Computed properties of Eu2Pd4AsP3 (Amm2)

Eu2Pd4AsP3 was derived from EuPd2P2 (I4/mmm) by replacing 25% of the P by As in an ordered pattern.

Method
The geometry is from PBEsol (our DFT code, 420 eV cutoff) under symmetry constraints. Values from the hybrid HSE06 (our DFT code) follow a separate relaxation.

Computing times, on virtual CPUs of a shared AMD EPYC server
Method | k-points | One run
PBEsol (our DFT code) | 6×6×5 | 2.4 min on 1 CPU
r2SCAN (our DFT code) | 6×6×5 | 2.1 min on 1 CPU
SCAN+rVV10 (VASP) | 6×6×5 | not given
HSE06 (our DFT code) | 6×6×5 | 90 s on 12 CPUs
HISS (our DFT code) | 6×6×5 | 97 s on 12 CPUs
One run is the wall time to compute the 10-atom cell from scratch, at fixed geometry with those k-points, plus any analysis of its bands, orbitals and charges, which differs between methods.

The formation energy's elemental references include orthorhombic P. PBEsol: Without U the 4f levels lie too near the Fermi level. HSE06: An open 4f shell can settle in one of several states, which need not be the lowest. HSE06 tends to make a metal's bands too wide and its moments too large, so a GGA is often nearer to measurement. Bulk Eu2Pd4AsP3 was computed with parallel spins. At its relaxed geometry under PBEsol, the lower of two antiparallel starts ends within 15 meV per magnetic atom, so the true order is left open.

Structure
The crystal is orthorhombic (Amm2). Its primitive cell in extended XYZ format, in Å:
10
Lattice="-2.0742 -2.0742 -4.9313 2.0742 2.0742 -4.9313 4.1705 -4.1705 0" pbc="T T T"
As 2.085 -2.085 -1.107
P 0 0 -6.04
P 0 0 -3.822
P 2.085 -2.085 -8.627
Pd 4.18 -2.148 -7.429
Pd -0.01 -2.022 -7.429
Pd 2.148 -4.18 -7.429
Pd 2.022 0.01 -7.429
Eu 0 0 -0.006
Eu 2.085 -2.085 -4.926

Properties
Formation energy (eV/atom): PBEsol gives −0.964, HSE06 gives −0.984
Spin moment per atom (μB): PBEsol gives 1.33, HSE06 gives 1.37
Volume per atom (Å³): PBEsol gives 17.06, HSE06 gives 17.75
Bulk modulus (GPa): PBEsol gives 123

It has no band gap in PBEsol, and the states at the Fermi level are mainly Eu f. It has none in HSE06 or HISS either.

Stability
At 0 K, PBEsol finds no imaginary vibration at the zone centre. Its PBEsol energy of mixing from EuPd2P2 and EuPd2As2 in the I4/mmm structure is +5 meV/atom.